Relaxed structures: Hf2NbCN2

In Hf2NbCN2, every Hf atom was replaced by Ti or Zr. Each began in the structure of Hf2NbCN2, and the atoms and the lattice relaxed within its symmetry.

Ti2NbCN2 (I4mm), held on the lattice of Hf2NbCN2, relaxed in PBEsol (VASP):
{"group": "I4mm", "cell": {"a": 3.171, "c": 13.507}, "sites": [["C", "2a", 0, 0, 0.5014], ["N", "2a", 0, 0, 0.1647], ["N", "2a", 0, 0, 0.8343], ["Nb", "2a", 0, 0, 0.3414], ["Ti", "2a", 0, 0, 0.0016], ["Ti", "2a", 0, 0, 0.6565]]}
